Computed properties of Ca2PH (P-3m1)

This crystal was modelled from Ba2NH (P-3m1) by replacing Ba by Ca, then replacing N by P.

We optimised the atoms and lattice with plane-wave HSE06 in our DFT code, keeping the symmetry. We then ran RPA@r2SCAN (VASP) on the result. For comparison we relaxed it with r2SCAN (our DFT code) and the machine-learned potential PET-MAD-S 1.6.

Computing times, on virtual CPUs of a shared AMD EPYC server
Method | k-points | One run
HSE06 (our DFT code) | 10×10×5 | 19 s on 4 CPUs
r2SCAN (our DFT code) | 10×10×5 | 24 s on 1 CPU
SCAN+rVV10 (VASP) | 10×10×5 | not given
RPA@r2SCAN (VASP) | n/a | not given
PET-MAD-S 1.6 | n/a | under 1 s on 1 CPU
One run is the wall time to compute the 4-atom cell from scratch, at fixed geometry with those k-points, plus any analysis of its bands, orbitals and charges, which differs between methods. The RPA's time for a cell covers about twenty starts of its program, on the primitive cell and several k-meshes, which count as one run.

A machine-learned potential finds that this structure, once disturbed, distorts and gains at least 151 meV per atom. The formation energy's elemental references include orthorhombic P. The RPA's numerical error is about 5 meV per atom in a crystal with a clear gap and 15 in one without, or at times three times that, so it doesn't resolve smaller differences.

Property | Method and value
Band gap (eV) | HSE06 gives 1.41, r2SCAN gives 1.07
Formation energy (eV/atom) | HSE06 gives −0.740, r2SCAN gives −0.823, RPA@r2SCAN gives −0.715, PET-MAD-S 1.6 gives −0.821
Volume per atom (Å³) | HSE06 gives 24.16, r2SCAN gives 23.97, PET-MAD-S 1.6 gives 23.73
Harmonic-mean electron mass (m_e) | r2SCAN gives 0.742
Highest TO phonon at Γ (cm⁻¹) | HSE06 gives 552, r2SCAN gives 564, PET-MAD-S 1.6 gives 623

In HSE06 the gap is indirect. LDA in the program GPAW disagrees on the band gap, giving 0.50 eV. Local-orbital PBEsol in the program SIESTA disagrees on the band gap, giving 0.61 eV. The cohesive energies that follow leave out zero-point motion and spin-orbit coupling. Auxiliary-field quantum Monte Carlo (AFQMC, in our DFT code with VASP) gives a cohesive energy of 3.07 ± 0.05 eV/atom at the HSE06 geometry, while PBEsol gives 3.32, r2SCAN gives 3.30, Hartree-Fock gives 1.99 and the RPA on Hartree-Fock's orbitals gives 2.89.

At 0 K, HSE06 finds it unstable, with imaginary vibration at the zone centre (down to 472i cm⁻¹).

The crystal is trigonal, P-3m1 (No. 164), with a = 4.044 Å, c = 6.823 Å. Its sites are H 1b (0, 0, 1/2); P 1a (0, 0, 0); Ca 2d (1/3, 2/3, 0.221). Ca has 3 H at 3.01 and 3 P at 2.78 Å.